Relaxed structures: Ru2CoSn

The Co and Sn atoms of Ru2CoSn were arranged in different patterns on the sites that they share. All patterns used one cell of 16 atoms with 8 of these sites, and the atoms and the lattice relaxed.

Ru2CoSn (P4/mmm), spin-polarized, relaxed in PBEsol:
{"group": "P4/mmm", "cell": {"a": 3.069, "c": 6.047}, "sites": [["Co", "1a", 0, 0, 0], ["Ru", "2h", 0.5, 0.5, 0.2311], ["Sn", "1b", 0, 0, 0.5]]}
